Orthorhombic GdHf2SiC from first principles

The starting structure is that of YMn2SiC (Cmcm), with Y replaced by Gd, and Mn replaced by Hf.

VASP relaxed the atoms and the lattice in PBE+U, with PBE PAW potentials (C, Si, Gd, Hf_pv), a 520 eV cutoff, Gaussian smearing of 0.1 eV, U = 6 eV on Gd f and 4×4×3 k-points along the computed cell's own vectors. The spins are collinear and spin–orbit coupling is left out, so no moment has an orbital part. An atom's moment is the part within a sphere round it, so the atoms' moments needn't add up to the cell's. In a test, a search of spin orders like the one below ended with antiparallel spins for three in four known antiferromagnets, and with parallel ones for seven in eight ferromagnets.

Computing times, on virtual CPUs of a shared Intel Xeon server
Method | k-points | Work | Runs | Total CPU time
PBE+U (VASP) | 4×4×3 | 1 cell of 20 atoms, relaxed | 12 | 19 h
A total includes any relaxation, mostly from another method's geometry, and further runs for band edges, spin states, other properties or references, whose cells and meshes can differ.

A machine-learned potential finds that the relaxed structure, once disturbed, distorts and gains about 156 meV per atom or more. The atoms moved far, or the cell changed much in shape, as it relaxed. So its bonds may not be those of the starting structure. The PBE+U formation energy is against the pure elements, each relaxed by the same method, and has no fitted corrections. In a test on known compounds, such values lay typically 0.05 eV per atom from measured enthalpies, and over 0.18 in one case of ten. It doesn't show whether the crystal is stable against other compounds.

The crystal is orthorhombic (Cmcm). Its 20-atom cell in JSON:
{"lattice_angstrom": [[1.8383, -6.5213, 0.0], [7.3532, 0.0, 0.0], [0.0, 0.0, 8.1678]], "species": ["C", "C", "C", "C", "Si", "Si", "Si", "Si", "Gd", "Gd", "Gd", "Gd", "Hf", "Hf", "Hf", "Hf", "Hf", "Hf", "Hf", "Hf"], "fractional": [[0.0, 0.0, 0.5], [0.0, 0.0, 0.0], [0.0, 0.5, 0.5], [0.0, 0.5, 0.0], [0.4965, 0.3759, 0.75], [0.5035, 0.1241, 0.25], [0.4965, 0.8759, 0.75], [0.5035, 0.6241, 0.25], [0.0753, 0.2312, 0.75], [0.9247, 0.2688, 0.25], [0.0753, 0.7312, 0.75], [0.9247, 0.7688, 0.25], [0.6804, 0.0799, 0.5555], [0.3196, 0.4201, 0.4445], [0.3196, 0.4201, 0.0555], [0.6804, 0.0799, 0.9445], [0.6804, 0.5799, 0.5555], [0.3196, 0.9201, 0.4445], [0.3196, 0.9201, 0.0555], [0.6804, 0.5799, 0.9445]]}

Spin moments in μB, in the same order of atoms:
PBE+U: 0.00 0.00 0.00 0.00 −0.01 0.01 0.01 −0.01 6.93 −6.93 −6.93 6.93 −0.03 0.03 0.03 −0.03 0.03 −0.03 −0.03 0.03

Property | Method and value
Net spin moment of the 20-atom cell | PBE+U gives 0.00 μB
Formation energy | PBE+U gives −0.375 eV/atom
Volume | PBE+U gives 19.58 Å³ per atom

In PBE+U the state given has antiparallel spins that cancel, and no gap or one of under 0.1 eV. Its spins started with sizes of 7 μB on Gd. The cell was doubled to hold this order. The crystal was first relaxed from a start with parallel spins, and two other patterns of signs were then tried at that geometry. The lower lay 8 meV per atom of Gd below the first state, so it was relaxed in its turn and is the one given. The first had parallel spins, with a net moment of 28.93 μB for this cell. So small a difference leaves the true order open. The relaxation kept the symmetry of the atoms and their starting spins. Any distortions of under 0.02 Å were then averaged out.